Relaxed structures: CoSe2

A uniaxial stress strained CoSe2 along [111]. Positive strain is tensile. The atoms and the rest of the lattice relaxed, so that the only stress is the imposed one.

CoSe2 (Pa-3), -1% uniaxial strain along [111], relaxed in PBEsol (GPAW):
{"group": "R-3", "cell": {"a": 8.134, "c": 9.835}, "sites": [["Co", "3b", 0, 0, 0.5], ["Co", "9d", 0, 0.5, 0.5], ["Se", "6c", 0, 0, 0.1293], ["Se", "18f", 0.0051, 0.7523, 0.6233]]}

CoSe2 (Pa-3), +1% uniaxial strain along [111], relaxed in PBEsol (GPAW):
{"group": "R-3", "cell": {"a": 8.089, "c": 10.034}, "sites": [["Co", "3b", 0, 0, 0.5], ["Co", "9d", 0, 0.5, 0.5], ["Se", "6c", 0, 0, 0.1287], ["Se", "18f", 0.0055, 0.2525, 0.624]]}

CoSe2 (Pa-3), +2% uniaxial strain along [111], relaxed in PBEsol (GPAW):
{"group": "R-3", "cell": {"a": 8.069, "c": 10.133}, "sites": [["Co", "3b", 0, 0, 0.5], ["Co", "9d", 0, 0.5, 0.5], ["Se", "6c", 0, 0, 0.1284], ["Se", "18f", 0.0056, 0.2524, 0.6242]]}

CoSe2 (Pa-3), +2% uniaxial strain along [111], other dimensions held, relaxed in PBEsol (GPAW):
{"group": "R-3", "cell": {"a": 8.111, "c": 10.133}, "sites": [["Co", "3b", 0, 0, 0.5], ["Co", "9d", 0, 0.5, 0.5], ["Se", "6c", 0, 0, 0.1282], ["Se", "18f", 0.0051, 0.2522, 0.6242]]}
